Relaxed structures: Sc5Co2Ag

One point defect at a time was put into Sc5Co2Ag: Sc-on-Co antisite; Ag-on-Co antisite; Ag vacancy. The perfect cell has 32 atoms. Its lattice was held, and the atoms relaxed.

Sc5Co2Ag (Fmmm), relaxed in r2SCAN:
{"group": "Fmmm", "cell": {"a": 10.047, "b": 10.047, "c": 12.075}, "sites": [["Ag", "8f", 0.25, 0.25, 0.25], ["Co", "8g", 0.1381, 0, 0], ["Co", "8h", 0, 0.1375, 0.5], ["Sc", "8e", 0.25, 0.25, 0], ["Sc", "16m", 0, 0.1576, 0.1347], ["Sc", "16n", 0.1576, 0, 0.3652]]}

Sc5Co2Ag (Fmmm), relaxed in PBEsol:
{"group": "Fmmm", "cell": {"a": 9.898, "b": 9.898, "c": 12.065}, "sites": [["Ag", "8f", 0.25, 0.25, 0.25], ["Co", "8g", 0.1367, 0, 0], ["Co", "8h", 0, 0.1364, 0.5], ["Sc", "8e", 0.25, 0.25, 0], ["Sc", "16m", 0, 0.1591, 0.135], ["Sc", "16n", 0.1592, 0, 0.3648]]}

A neutral Sc-on-Co antisite in Sc5Co2Ag (Fmmm), 32-atom cell, relaxed in r2SCAN:
{"group": "Amm2", "cell": {"a": 10.047, "b": 12.075, "c": 10.047}, "sites": [["Ag", "8f", 0.2534, 0.2425, 0.5081], ["Co", "2a", 0, 0, 0.1154], ["Co", "2a", 0, 0, 0.3873], ["Co", "2b", 0.5, 0, 0.8695], ["Co", "4c", 0.135, 0, 0.7513], ["Co", "4c", 0.3624, 0, 0.2508], ["Sc", "2b", 0.5, 0, 0.6086], ["Sc", "4c", 0.235, 0, 0.4919], ["Sc", "4c", 0.2478, 0, 0.005], ["Sc", "4d", 0, 0.1343, 0.5981], ["Sc", "4d", 0, 0.1379, 0.9151], ["Sc", "4e", 0.5, 0.137, 0.0812], ["Sc", "4e", 0.5, 0.1463, 0.378], ["Sc", "8f", 0.1558, 0.1345, 0.2472], ["Sc", "8f", 0.3234, 0.141, 0.7639]]}

A neutral Sc-on-Co antisite in Sc5Co2Ag (Fmmm), 32-atom cell, relaxed in PBEsol:
{"group": "Amm2", "cell": {"a": 9.898, "b": 12.065, "c": 9.898}, "sites": [["Ag", "8f", 0.2529, 0.2427, 0.5073], ["Co", "2a", 0, 0, 0.1141], ["Co", "2a", 0, 0, 0.3862], ["Co", "2b", 0.5, 0, 0.8696], ["Co", "4c", 0.1307, 0, 0.7567], ["Co", "4c", 0.3633, 0, 0.251], ["Sc", "2b", 0.5, 0, 0.6063], ["Sc", "4c", 0.2355, 0, 0.4933], ["Sc", "4c", 0.2481, 0, 0.0039], ["Sc", "4d", 0, 0.1343, 0.5982], ["Sc", "4d", 0, 0.1409, 0.9185], ["Sc", "4e", 0.5, 0.1364, 0.0791], ["Sc", "4e", 0.5, 0.1476, 0.3777], ["Sc", "8f", 0.1579, 0.1347, 0.2472], ["Sc", "8f", 0.3226, 0.1405, 0.7623]]}

A neutral Ag-on-Co antisite in Sc5Co2Ag (Fmmm), 32-atom cell, relaxed in r2SCAN:
{"group": "Amm2", "cell": {"a": 10.047, "b": 12.075, "c": 10.047}, "sites": [["Ag", "2b", 0.5, 0, 0.6135], ["Ag", "8f", 0.2498, 0.2463, 0.5044], ["Co", "2a", 0, 0, 0.1149], ["Co", "2a", 0, 0, 0.3912], ["Co", "2b", 0.5, 0, 0.8838], ["Co", "4c", 0.1368, 0, 0.7525], ["Co", "4c", 0.3624, 0, 0.2434], ["Sc", "4c", 0.2419, 0, 0.4971], ["Sc", "4c", 0.2475, 0, 0.0016], ["Sc", "4d", 0, 0.1356, 0.5969], ["Sc", "4d", 0, 0.1367, 0.9116], ["Sc", "4e", 0.5, 0.1369, 0.3856], ["Sc", "4e", 0.5, 0.138, 0.0806], ["Sc", "8f", 0.1564, 0.1346, 0.2502], ["Sc", "8f", 0.3325, 0.1401, 0.7599]]}

A neutral Ag-on-Co antisite in Sc5Co2Ag (Fmmm), 32-atom cell, relaxed in PBEsol:
{"group": "Amm2", "cell": {"a": 9.898, "b": 12.065, "c": 9.898}, "sites": [["Ag", "2b", 0.5, 0, 0.6139], ["Ag", "8f", 0.2497, 0.2462, 0.504], ["Co", "2a", 0, 0, 0.1151], ["Co", "2a", 0, 0, 0.3887], ["Co", "2b", 0.5, 0, 0.8831], ["Co", "4c", 0.1357, 0, 0.7534], ["Co", "4c", 0.363, 0, 0.2446], ["Sc", "4c", 0.2416, 0, 0.4968], ["Sc", "4c", 0.2482, 0, 0.0017], ["Sc", "4d", 0, 0.1354, 0.596], ["Sc", "4d", 0, 0.1373, 0.9134], ["Sc", "4e", 0.5, 0.1375, 0.3873], ["Sc", "4e", 0.5, 0.138, 0.0799], ["Sc", "8f", 0.1578, 0.1352, 0.2495], ["Sc", "8f", 0.3312, 0.1403, 0.7598]]}

A neutral Ag vacancy in Sc5Co2Ag (Fmmm), 32-atom cell, relaxed in r2SCAN:
{"group": "C222", "cell": {"a": 10.047, "b": 12.075, "c": 10.047}, "sites": [["Ag", "2b", 0, 0.5, 0], ["Ag", "2c", 0, 0.5, 0.5], ["Ag", "2d", 0, 0, 0.5], ["Co", "4k", 0.25, 0.25, 0.1076], ["Co", "4k", 0.25, 0.25, 0.387], ["Co", "8l", 0.1112, 0.2486, 0.754], ["Sc", "4g", 0, 0.2486, 0], ["Sc", "4h", 0, 0.2504, 0.5], ["Sc", "8l", 0.0935, 0.1152, 0.25], ["Sc", "8l", 0.0937, 0.3843, 0.2491], ["Sc", "8l", 0.249, 0.1157, 0.593], ["Sc", "8l", 0.2495, 0.1143, 0.9059]]}

A neutral Ag vacancy in Sc5Co2Ag (Fmmm), 32-atom cell, relaxed in PBEsol:
{"group": "C222", "cell": {"a": 9.898, "b": 12.065, "c": 9.898}, "sites": [["Ag", "2b", 0, 0.5, 0], ["Ag", "2c", 0, 0.5, 0.5], ["Ag", "2d", 0, 0, 0.5], ["Co", "4k", 0.25, 0.25, 0.1087], ["Co", "4k", 0.25, 0.25, 0.3854], ["Co", "8l", 0.1122, 0.2487, 0.7531], ["Sc", "4g", 0, 0.2499, 0], ["Sc", "4h", 0, 0.2499, 0.5], ["Sc", "8l", 0.0922, 0.3848, 0.2494], ["Sc", "8l", 0.0923, 0.1149, 0.2496], ["Sc", "8l", 0.2493, 0.1141, 0.9073], ["Sc", "8l", 0.2494, 0.1154, 0.5917]]}
